Relaxed structures: Ca

In pure Ca, a fraction x of the Ca atoms was replaced by Sr. Every composition used one cell of 4 atoms, and the atoms and the lattice relaxed.

SrCa3 (Pm-3m), relaxed in PBEsol (Quantum ESPRESSO):
{"group": "Pm-3m", "cell": {"a": 5.571}, "sites": [["Ca", "3c", 0, 0.5, 0.5], ["Sr", "1a", 0, 0, 0]]}

SrCa (P4/mmm), relaxed in PBEsol (Quantum ESPRESSO):
{"group": "P4/mmm", "cell": {"a": 4.038, "c": 5.646}, "sites": [["Ca", "1d", 0.5, 0.5, 0.5], ["Sr", "1a", 0, 0, 0]]}

SrCa (P4/mmm), relaxed in LDA (VASP):
{"group": "P4/mmm", "cell": {"a": 3.956, "c": 5.498}, "sites": [["Ca", "1d", 0.5, 0.5, 0.5], ["Sr", "1a", 0, 0, 0]]}

Sr3Ca (Pm-3m), relaxed in PBEsol (Quantum ESPRESSO):
{"group": "Pm-3m", "cell": {"a": 5.805}, "sites": [["Ca", "1b", 0.5, 0.5, 0.5], ["Sr", "3d", 0, 0, 0.5]]}
